Relaxed structures: Li8PtO6

The amount of Mn in Li8PtO6 was varied, by putting it in place of one Li atom (12-fold site) in cells of 30 and 15 atoms. In each cell the atoms and the lattice relaxed.

Li8PtO6 (R-3), relaxed in N12 (VASP):
{"group": "R-3", "cell": {"a": 5.384, "c": 14.925}, "sites": [["Li", "6c", 0, 0, 0.3431], ["Li", "18f", 0.0173, 0.7024, 0.2161], ["O", "18f", 0.0129, 0.6964, 0.0801], ["Pt", "3a", 0, 0, 0]]}

Mn substituting for Li (12-fold site) in Li8PtO6 (R-3), 6.25% Mn, spin-polarized, relaxed in HSE06 (our DFT code):
30
Lattice="2.9447 5.076 0.3408 5.3184 0.3284 0.1793 2.4195 1.2621 -9.9481" pbc="T T T"
Pt 10.667 6.656 -9.421
Li 8.109 5.153 -9.285
O 6.016 1.818 -8.639
O 3.766 3.401 -8.516
O 6.416 5.235 -8.223
Li 7.089 3.448 -8.007
Li 4.245 1.717 -7.885
Li 4.684 4.776 -7.777
Li 6.14 1.713 -6.626
Li 3.447 3.303 -6.444
Li 6.433 5.039 -6.279
O 6.967 3.261 -5.977
O 4.536 4.827 -5.852
O 4.427 1.811 -5.849
Li 2.419 1.344 -5.052
Pt 5.345 3.327 -4.723
Li 8.251 5.32 -4.431
O 6.111 1.834 -3.592
O 6.26 4.829 -3.579
O 3.755 3.393 -3.48
Li 4.175 1.551 -3.183
Li 7.275 3.335 -3.002
Li 4.55 5.005 -2.845
Li 5.975 1.862 -1.658
Li 3.709 3.323 -1.52
Li 6.374 4.799 -1.414
O 4.154 1.425 -1.143
O 7.132 3.141 -1.051
O 4.576 4.949 -0.846
Mn 2.546 1.672 0.016

Mn substituting for Li (12-fold site) in Li8PtO6 (R-3), 6.25% Mn, spin-polarized, relaxed in PBEsol (our DFT code):
30
Lattice="2.9496 5.1034 0.3427 5.3166 0.3363 0.1804 2.4177 1.2674 -9.9284" pbc="T T T"
Pt 10.676 6.701 -9.399
Li 8.133 5.185 -9.271
O 6.016 1.827 -8.623
O 3.767 3.424 -8.488
O 6.435 5.271 -8.207
Li 7.075 3.465 -8.016
Li 4.239 1.728 -7.878
Li 4.701 4.803 -7.771
Li 6.139 1.725 -6.608
Li 3.454 3.331 -6.437
Li 6.448 5.074 -6.252
O 6.973 3.282 -5.97
O 4.415 1.813 -5.833
O 4.541 4.861 -5.842
Li 2.422 1.367 -5.049
Pt 5.344 3.347 -4.713
Li 8.247 5.333 -4.414
O 6.107 1.842 -3.578
O 6.271 4.866 -3.571
O 3.747 3.411 -3.464
Li 4.165 1.562 -3.191
Li 7.267 3.347 -2.996
Li 4.549 5.027 -2.842
Li 5.966 1.876 -1.641
Li 3.708 3.337 -1.482
Li 6.388 4.84 -1.403
O 4.142 1.437 -1.13
O 7.124 3.16 -1.037
O 4.579 4.972 -0.851
Mn 2.532 1.678 0.027

Mn substituting for Li (12-fold site) in Li8PtO6 (R-3), 6.25% Mn, spin-polarized, relaxed in r2SCAN (our DFT code):
30
Lattice="2.9444 5.082 0.3339 5.3273 0.3233 0.176 2.4282 1.2724 -9.9547" pbc="T T T"
Pt 10.689 6.668 -9.441
Li 8.127 5.155 -9.307
O 6.026 1.817 -8.642
O 3.772 3.415 -8.512
O 6.436 5.239 -8.239
Li 7.103 3.448 -8.025
Li 4.256 1.721 -7.896
Li 4.691 4.806 -7.795
Li 6.151 1.718 -6.627
Li 3.465 3.32 -6.465
Li 6.447 5.051 -6.291
O 6.991 3.272 -5.99
O 4.425 1.801 -5.868
O 4.546 4.85 -5.866
Li 2.438 1.361 -5.062
Pt 5.352 3.333 -4.731
Li 8.253 5.309 -4.44
O 6.119 1.825 -3.593
O 6.277 4.847 -3.572
O 3.747 3.394 -3.484
Li 4.182 1.553 -3.19
Li 7.277 3.328 -3.007
Li 4.554 5.008 -2.856
Li 5.981 1.855 -1.66
Li 3.708 3.325 -1.513
Li 6.388 4.811 -1.427
O 4.157 1.435 -1.149
O 7.134 3.141 -1.053
O 4.585 4.955 -0.864
Mn 2.54 1.674 0.023

Mn substituting for Li (12-fold site) in Li8PtO6 (R-3), 6.25% Mn, spin-polarized, relaxed in N12 (VASP):
30
Lattice="2.9422 5.0893 0.3446 5.306 0.3339 0.1808 2.4119 1.2598 -9.9274" pbc="T T T"
Pt 10.656 6.678 -9.397
Li 8.096 5.178 -9.262
O 6.003 1.821 -8.623
O 3.752 3.412 -8.493
O 6.419 5.254 -8.203
Li 7.06 3.455 -8.011
Li 4.235 1.725 -7.874
Li 4.682 4.789 -7.773
Li 6.129 1.716 -6.613
Li 3.441 3.318 -6.431
Li 6.43 5.051 -6.25
O 6.957 3.266 -5.971
O 4.406 1.801 -5.841
O 4.528 4.842 -5.841
Li 2.422 1.349 -5.045
Pt 5.332 3.333 -4.711
Li 8.228 5.332 -4.411
O 6.097 1.833 -3.576
O 6.26 4.856 -3.564
O 3.74 3.397 -3.461
Li 4.164 1.557 -3.175
Li 7.254 3.341 -3
Li 4.542 5.006 -2.838
Li 5.96 1.865 -1.64
Li 3.701 3.314 -1.483
Li 6.373 4.827 -1.399
O 4.139 1.432 -1.132
O 7.112 3.149 -1.034
O 4.569 4.947 -0.853
Mn 2.514 1.675 0.025

Mn substituting for Li (12-fold site) in Li8PtO6 (R-3), 12.5% Mn, spin-polarized, relaxed in HSE06 (our DFT code):
15
Lattice="2.1393 4.8705 -0.3354 -3.1781 5.47 -0.6593 0.6512 -3.9875 5.5458" pbc="T T T"
Mn -0.611 6.918 -0.627
Pt 2.121 4.863 -0.336
O 0.559 4.709 0.926
O -1.917 3.072 1.013
O 1.051 1.22 1.24
Li -1.293 4.897 1.306
Li -0.895 1.638 1.718
Li 1.48 3.113 1.658
Li 0.497 4.786 2.859
Li -2.081 3.355 2.973
Li 0.998 1.263 3.21
O -1.372 5.114 3.255
O 1.318 3.219 3.6
O -0.892 1.743 3.694
Li 0.247 -0.49 5.164

Mn substituting for Li (12-fold site) in Li8PtO6 (R-3), 12.5% Mn, spin-polarized, relaxed in PBEsol (our DFT code):
15
Lattice="2.1182 4.8777 -0.3369 -3.1933 5.4984 -0.6629 0.6668 -4.0049 5.5425" pbc="T T T"
Mn -0.63 6.95 -0.635
Pt 2.099 4.87 -0.338
O 0.541 4.705 0.932
O -1.922 3.089 1.014
O 1.048 1.218 1.242
Li -1.319 4.943 1.278
Li 1.481 3.115 1.637
Li -0.904 1.64 1.697
Li 0.475 4.786 2.868
Li -2.07 3.358 2.987
Li 0.99 1.268 3.228
O -1.4 5.139 3.242
O 1.309 3.219 3.59
O -0.896 1.755 3.685
Li 0.242 -0.499 5.166

Mn substituting for Li (12-fold site) in Li8PtO6 (R-3), 12.5% Mn, spin-polarized, relaxed in r2SCAN (our DFT code):
15
Lattice="2.1487 4.8731 -0.3297 -3.1738 5.4647 -0.6499 0.6433 -3.9786 5.5415" pbc="T T T"
Mn -0.597 6.919 -0.617
Pt 2.129 4.864 -0.33
O 0.555 4.712 0.936
O -1.913 3.073 1.024
O 1.053 1.228 1.249
Li -1.301 4.907 1.306
Li -0.888 1.636 1.713
Li 1.492 3.12 1.654
Li 0.497 4.792 2.871
Li -2.073 3.342 2.99
Li 1.001 1.275 3.223
O -1.375 5.109 3.262
O 1.326 3.227 3.6
O -0.884 1.74 3.693
Li 0.237 -0.478 5.163

Mn substituting for Li (12-fold site) in Li8PtO6 (R-3), 12.5% Mn, spin-polarized, relaxed in N12 (VASP):
15
Lattice="2.1204 4.8648 -0.3362 -3.1815 5.4772 -0.6623 0.6618 -3.9917 5.5322" pbc="T T T"
Mn -0.617 6.925 -0.63
O 0.546 4.687 0.931
O -1.914 3.075 1.008
O 1.046 1.219 1.237
Li -1.308 4.926 1.276
Li 1.482 3.098 1.637
Li -0.899 1.632 1.699
Li 0.481 4.773 2.863
Li -2.058 3.351 2.976
Li 0.978 1.269 3.217
O -1.392 5.125 3.233
O 1.312 3.211 3.585
O -0.893 1.749 3.678
Li 0.247 -0.499 5.158
Pt 2.76 0.865 5.195
